Crystal record: LuScN2 (C2/m)

LuScN2 was modelled from YScN2 (C2/m; itself made from ScN by substitution) by replacing Y by Lu.

PBE: plane-wave DFT (VASP), gave the structure
PET-OMAD-S: machine-learned potential, relaxed for itself

Computing times, on virtual CPUs of a shared server
Method | k-points | One run
PBE (VASP) | 8×8×5 | 3.9 min on 1 CPU
PET-OMAD-S | n/a | under 1 s on 1 CPU
One run is the wall time to compute the 8-atom cell from scratch, at fixed geometry with those k-points, plus any analysis of its bands, orbitals and charges, which differs between methods.

data_LuScN2
_symmetry_space_group_name_H-M 'C2/m'
_symmetry_Int_Tables_number 12
_cell_length_a 10.88
_cell_length_b 3.282
_cell_length_c 5.687
_cell_angle_alpha 90
_cell_angle_beta 100.04
_cell_angle_gamma 90
loop_
_atom_site_label
_atom_site_fract_x
_atom_site_fract_y
_atom_site_fract_z
N1 0 0.5 0.5
N2 0 0 0
N3 0.7519 0 0.241
Sc1 0.3737 0 0.1218
Lu1 0.124 0 0.3723

Lu has 6 N at 2.30 to 2.37 Å; Sc has 6 N at 2.27 to 2.34 Å.

Band gap (eV): PBE gives 0.10
Formation energy (eV/atom): PBE gives −1.881, PET-OMAD-S gives −1.842
Volume per atom (Å³): PBE gives 12.50, PET-OMAD-S gives 11.92
Bulk modulus (GPa): PET-OMAD-S gives 185

At 0 K, PET-OMAD-S finds no imaginary vibration in a supercell of 64 atoms.